Relaxed structures: NbSiC2

A uniaxial stress strained NbSiC2 along [1-100]. Positive strain is tensile. Indices refer to the conventional cell of the ordered crystal (P3m1). The atoms and the rest of the lattice relaxed, so that the only stress is the imposed one.

NbSiC2 (P3m1), -0.75% uniaxial strain along [1-100], relaxed in PBEsol (VASP):
{"group": "Cm", "cell": {"a": 5.494, "b": 3.201, "c": 10.962, "beta": 90.13}, "sites": [["C", "2a", 0.168, 0.5, 0.2511], ["C", "2a", 0.3326, 0, 0.5258], ["C", "2a", 0.3348, 0, 0.9782], ["C", "2a", 0.4987, 0.5, 0.7521], ["Nb", "2a", 0.1668, 0.5, 0.4401], ["Nb", "2a", 0.333, 0, 0.1761], ["Si", "2a", 0.0003, 0, 0.9287], ["Si", "2a", 0.3324, 0, 0.7]]}

NbSiC2 (P3m1), +0.75% uniaxial strain along [1-100], relaxed in PBEsol (VASP):
{"group": "Cm", "cell": {"a": 5.577, "b": 3.191, "c": 10.916, "beta": 90.08}, "sites": [["C", "2a", 0.1661, 0.5, 0.5249], ["C", "2a", 0.1677, 0.5, 0.9784], ["C", "2a", 0.3347, 0, 0.2503], ["C", "2a", 0.4987, 0.5, 0.7519], ["Nb", "2a", 0.1665, 0.5, 0.1771], ["Nb", "2a", 0.3338, 0, 0.4402], ["Si", "2a", 0.0001, 0, 0.9292], ["Si", "2a", 0.1658, 0.5, 0.7]]}

NbSiC2 (P3m1), +1.5% uniaxial strain along [1-100], relaxed in PBEsol (VASP):
{"group": "Cm", "cell": {"a": 5.619, "b": 3.187, "c": 10.892, "beta": 90.12}, "sites": [["C", "2a", 0.1659, 0.5, 0.5243], ["C", "2a", 0.1683, 0.5, 0.9785], ["C", "2a", 0.3359, 0, 0.2499], ["C", "2a", 0.4974, 0.5, 0.7518], ["Nb", "2a", 0.1663, 0.5, 0.1777], ["Nb", "2a", 0.3347, 0, 0.4403], ["Si", "2a", 0.1649, 0.5, 0.6999], ["Si", "2a", 0.4999, 0.5, 0.9295]]}

NbSiC2 (P3m1), +1.5% uniaxial strain along [1-100], other dimensions held, relaxed in PBEsol (VASP):
{"group": "Cm", "cell": {"a": 5.619, "b": 3.196, "c": 10.939, "beta": 90.0}, "sites": [["C", "2a", 0.1662, 0.5, 0.5243], ["C", "2a", 0.1675, 0.5, 0.9787], ["C", "2a", 0.3356, 0, 0.25], ["C", "2a", 0.4978, 0.5, 0.7518], ["Nb", "2a", 0.1667, 0.5, 0.1777], ["Nb", "2a", 0.3347, 0, 0.4403], ["Si", "2a", 0.1653, 0.5, 0.6997], ["Si", "2a", 0.4996, 0.5, 0.9294]]}
